Orthorhombic Na2CuSbS4 from first principles

This crystal was derived from Ag2CuSbS4 (I-42m) by replacing Ag by Na, then rearranging the Cu and Sb atoms into a pattern of space group Amm2.

r2SCAN: meta-GGA DFT (VASP), gave the structure
PBEsol: plane-wave DFT (GPAW), relaxed for itself
MACE-MPA-0: machine-learned potential, relaxed for itself

Computing times, on virtual CPUs of a shared AMD EPYC server
Method | k-points | One run
r2SCAN (VASP) | 9×6×6 | not given
r2SCAN (GPAW) | 9×6×6 | 6.9 min on 8 CPUs
PBEsol (GPAW) | 9×6×6 | 2.8 min on 6 CPUs
MACE-MPA-0 | n/a | under 1 s on 1 CPU
PBEsol+DMFT (w2dynamics) | 8×6×6 | not given
One run is the wall time to compute the 8-atom cell from scratch, at fixed geometry with those k-points, plus any analysis of its bands, orbitals and charges, which differs between methods. DMFT's k-points and times are for primitive cells, which can have fewer atoms, and one run covers its bands and all the iterations of its loop.

The formation energy's elemental references include the S8 molecule. The density of states is a broadened average over interpolated bands, and can be 20% or more from the value at the Fermi level itself.

Method | Formation energy (eV/atom) | Volume per atom (Å³) | Bulk modulus (GPa) | Density of states at E_F (states/eV per atom)
r2SCAN | −0.534 | 25.11 | n/a | 0.62
PBEsol | −0.418 | 24.79 | n/a | 0.66
MACE-MPA-0 | −0.424 | 25.57 | 28 | n/a

It has no band gap in r2SCAN, and the states at the Fermi level are mainly S p and Cu d. The hybrid HSE06 in the program VASP has no result, as it failed a test of convergence. Dynamical mean-field theory (PBEsol+DMFT in w2dynamics; U = 9.4 eV and J = 0.98 eV on Cu d; a static U of 3 eV on S p and 2 eV on Sb p) describes the paramagnet at 600 K. Such results depend on U and J, and some true Mott insulators stay metals. The paramagnet is a Fermi liquid. It has a mass enhancement of 1.0 and no large unscreened d moment.

At 0 K, MACE-MPA-0 finds it unstable, with imaginary vibration in a supercell of 64 atoms (down to 104i cm⁻¹).

The crystal is orthorhombic (Amm2). Its primitive cell in JSON:
{"lattice_angstrom": [[-4.2532, 0.0, 0.0], [0.0, -3.8911, 6.0693], [0.0, 3.8911, 6.0693]], "species": ["S", "S", "S", "S", "Cu", "Sb", "Na", "Na"], "fractional": [[0.4855, 0.0832, 0.0832], [0.4855, 0.6089, 0.6089], [0.9855, 0.6441, 0.1436], [0.9855, 0.1436, 0.6441], [0.9855, 0.0152, 0.0152], [0.9855, 0.5037, 0.5037], [0.4855, 0.4749, 0.0264], [0.4855, 0.0264, 0.4749]]}